Relaxed structures: Ba2AuAs

Superlattices of Ba2AuAs and Ba2CuAs were built with (001) interfaces. Each has n planes of Au and then n of Cu, and n was varied. Indices refer to the conventional cell of the ordered crystal (Fm-3m). Each stands free: its atoms and lattice relaxed, so the two kinds of layer share one in-plane lattice. The two pure crystals are given unstrained, in the same structure.

Ba2AuAs (Fm-3m), relaxed in PBEsol (Quantum ESPRESSO):
{"group": "Fm-3m", "cell": {"a": 7.857}, "sites": [["As", "4b", 0, 0, 0.5], ["Au", "4a", 0, 0, 0], ["Ba", "8c", 0.25, 0.25, 0.25]]}

Ba4CuAuAs2 (P4/mmm), 1 + 1 superlattice, relaxed in PBEsol (Quantum ESPRESSO):
{"group": "P4/mmm", "cell": {"a": 5.534, "c": 7.812}, "sites": [["As", "1b", 0, 0, 0.5], ["As", "1c", 0.5, 0.5, 0], ["Au", "1d", 0.5, 0.5, 0.5], ["Ba", "4i", 0, 0.5, 0.249], ["Cu", "1a", 0, 0, 0]]}

Ba4CuAuAs2 (P4/mmm), 1 + 1 superlattice, relaxed in r2SCAN (VASP):
{"group": "P4/mmm", "cell": {"a": 5.623, "c": 7.942}, "sites": [["As", "1b", 0, 0, 0.5], ["As", "1c", 0.5, 0.5, 0], ["Au", "1d", 0.5, 0.5, 0.5], ["Ba", "4i", 0, 0.5, 0.2493], ["Cu", "1a", 0, 0, 0]]}

Ba4CuAuAs2 (P4/nmm), 2 + 2 superlattice, relaxed in PBEsol (Quantum ESPRESSO):
{"group": "P4/nmm", "origin": 2, "cell": {"a": 5.53, "c": 15.651}, "sites": [["As", "2c", 0.25, 0.25, 0.1266], ["As", "2c", 0.25, 0.25, 0.6234], ["Au", "2c", 0.25, 0.25, 0.8743], ["Ba", "2a", 0.25, 0.75, 0], ["Ba", "2b", 0.25, 0.75, 0.5], ["Ba", "4f", 0.25, 0.75, 0.2514], ["Cu", "2c", 0.25, 0.25, 0.3759]]}

Ba4CuAuAs2 (P4/nmm), 2 + 2 superlattice, relaxed in r2SCAN (VASP):
{"group": "P4/nmm", "origin": 2, "cell": {"a": 5.621, "c": 15.901}, "sites": [["As", "2c", 0.25, 0.25, 0.1263], ["As", "2c", 0.25, 0.25, 0.6237], ["Au", "2c", 0.25, 0.25, 0.8746], ["Ba", "2a", 0.25, 0.75, 0], ["Ba", "2b", 0.25, 0.75, 0.5], ["Ba", "4f", 0.25, 0.75, 0.2511], ["Cu", "2c", 0.25, 0.25, 0.3755]]}

Ba2CuAs (Fm-3m), relaxed in PBEsol (Quantum ESPRESSO):
{"group": "Fm-3m", "cell": {"a": 7.782}, "sites": [["As", "4b", 0, 0, 0.5], ["Ba", "8c", 0.25, 0.25, 0.25], ["Cu", "4a", 0, 0, 0]]}

Ba2CuAs (Fm-3m), relaxed in r2SCAN (VASP):
{"group": "Fm-3m", "cell": {"a": 7.916}, "sites": [["As", "4b", 0, 0, 0.5], ["Ba", "8c", 0.25, 0.25, 0.25], ["Cu", "4a", 0, 0, 0]]}
